Relaxed structures: ZrSnS3Se

One point defect at a time was put into ZrSnS3Se: S vacancy (site 2 of 3); Se vacancy. The perfect cell has 24 atoms. Its lattice was held, and the atoms relaxed.

A neutral S vacancy (site 2 of 3) in ZrSnS3Se (P3m1), 24-atom cell, spin-polarized, relaxed in PBE+D3(BJ) (VASP):
{"group": "P3m1", "cell": {"a": 7.356, "c": 11.78}, "sites": [["S", "1b", "1/3", "2/3", 0.5038], ["S", "1c", "2/3", "1/3", 0.2533], ["S", "3d", 0.003, 0.5015, 0.7438], ["S", "3d", 0.1669, 0.3338, 0.2529], ["S", "3d", 0.3317, 0.1659, 0.5041], ["Se", "1b", "1/3", "2/3", 0.0094], ["Se", "3d", 0.3294, 0.1647, 0.0025], ["Sn", "1a", 0, 0, 0.3773], ["Sn", "3d", 0.0003, 0.5002, 0.3787], ["Zr", "1c", "2/3", "1/3", 0.8653], ["Zr", "3d", 0.172, 0.344, 0.8668]]}

A neutral Se vacancy in ZrSnS3Se (P3m1), 24-atom cell, spin-polarized, relaxed in PBE+D3(BJ) (VASP):
{"group": "P3m1", "cell": {"a": 7.356, "c": 11.78}, "sites": [["S", "1a", 0, 0, 0.5045], ["S", "1b", "1/3", "2/3", 0.2537], ["S", "1c", "2/3", "1/3", 0.7415], ["S", "3d", 0.1656, 0.3311, 0.747], ["S", "3d", 0.3303, 0.1652, 0.2527], ["S", "3d", 0.5003, 0.0007, 0.5036], ["Se", "3d", 0.5015, 0.0031, 0.0062], ["Sn", "1c", "2/3", "1/3", 0.3768], ["Sn", "3d", 0.1665, 0.333, 0.379], ["Zr", "1b", "1/3", "2/3", 0.8653], ["Zr", "3d", 0.3417, 0.1708, 0.8628]]}
